Computed properties of SbAgSn2Bi2 (P-6m2)

SbAgSn2Bi2 was built from AuAgCu2In2 (P-6m2; itself made from Cu2In by substitution) by replacing Cu by Sn, then replacing Au by Sb, then replacing In by Bi.

GPAW relaxed the cell in PBE, with GPAW's PBE PAW data sets, plane waves to 550 eV, Gaussian smearing of 0.1 eV. A copy was also relaxed with the machine-learned potential PET-OMat-S and PBEsol (VASP).

Computing times, on virtual CPUs of a shared server
Method | k-points | One run
PBE (GPAW) | 8×8×6 | 2.4 min on 2 CPUs
PBEsol (VASP) | 8×8×6 | not given
SCAN (VASP) | 8×8×6 | not given
PET-OMat-S | n/a | under 1 s on 1 CPU
One run is the wall time to compute the 6-atom cell from scratch, at fixed geometry with those k-points, plus any analysis of its bands, orbitals and charges, which differs between methods.

A machine-learned potential finds that this structure, once disturbed, distorts and gains at least 52 meV per atom. The density of states is a broadened average over interpolated bands, and can be 20% or more from the value at the Fermi level itself. A review of the runs doubts the density of states from PBE (GPAW), PBEsol (VASP) and SCAN (VASP), as the k-mesh, or the interpolation on it, may be too coarse.

The crystal is hexagonal (P-6m2). Its primitive cell in JSON:
{"lattice_angstrom": [[5.4823, 0.0, 0.0], [-2.7411, 4.7478, 0.0], [0.0, 0.0, 6.405]], "species": ["Sn", "Sn", "Ag", "Bi", "Bi", "Sb"], "fractional": [[0.0, 0.0, 0.7442], [0.0, 0.0, 0.2558], [0.3333, 0.6667, 0.5], [0.6667, 0.3333, 0.5], [0.3333, 0.6667, 0.0], [0.6667, 0.3333, 0.0]]}

At 0 K, PET-OMat-S finds it unstable, with imaginary vibration at the zone centre (down to 52i cm⁻¹). In PBE it is unstable against its elements.

Method | Formation energy (eV/atom) | Volume per atom (Å³) | Density of states at E_F (states/eV per atom)
PBE | 0.144 | 27.79 | 0.48
PET-OMat-S | 0.164 | 28.12 | n/a
PBEsol | n/a | 26.38 | 0.45

It has no band gap in PBE. With 11×11×8 k-points in place of 8×8×6, PBE gives a density of states at E_F of 0.54 states/eV per atom.